Crystal record: Ti3MoWO5 (Cm)

Ti3MoWO5 was built from Ti3Mo2O5 (Cm; itself made from TiO by substitution) by replacing 50% of the Mo by W in an ordered pattern.

How was it computed?
r2SCAN: meta-GGA DFT (VASP), gave the structure
PBEsol: plane-wave DFT (VASP), relaxed for itself
PET-OMat-S: machine-learned potential, relaxed for itself

Computing times, on virtual CPUs of a shared server
Method | k-points | One run
r2SCAN (VASP) | 8×8×5 | not given
r2SCAN (GPAW) | 8×8×5 | 9.8 min on 8 CPUs
PBEsol (VASP) | 8×8×5 | not given
LAK (VASP) | 8×8×5 | not given
PET-OMat-S | n/a | under 1 s on 1 CPU
One run is the wall time to compute the 10-atom cell from scratch, at fixed geometry with those k-points, plus any analysis of its bands, orbitals and charges, which differs between methods.

The density of states is a broadened average over interpolated bands, and can be 20% or more from the value at the Fermi level itself. The k-mesh alone can make changes of about 3% in the density of states, so its trend here is hardly resolved.

Where are the atoms?
The crystal is monoclinic (Cm). Its primitive cell in fractional coordinates:
a, b, c = 5.008, 5.008, 6.104 Å; α, β, γ = 108.23°, 108.23°, 48.52°
O 0.5031 0.5031 0.997
O 0.1782 0.1782 0.8481
O 0.8207 0.8207 0.1605
O 0.1671 0.1671 0.3017
O 0.8378 0.8378 0.6931
Ti 0.3252 0.3252 0.6529
Ti 0.3597 0.3597 0.1805
Ti 0.6482 0.6482 0.8132
W 0.6566 0.6566 0.3488
Mo 0.0035 0.0035 0.5042

What is known of its stability?
At 0 K, PET-OMat-S finds no imaginary vibration in a supercell of 80 atoms. Its r2SCAN energy of mixing from Ti3Mo2O5 and Ti3W2O5 in the Cm structure is +4 meV/atom.

What does the calculation predict?
Property | r2SCAN | PBEsol | PET-OMat-S
Formation energy (eV/atom) | −2.173 | −2.105 | n/a
Volume per atom (Å³) | 10.77 | 10.49 | 11.57
Bulk modulus (GPa) | n/a | n/a | 165
Density of states within 0.4 eV of E_F (states/eV per atom) | 0.40 | 0.45 | n/a

It has no band gap in r2SCAN.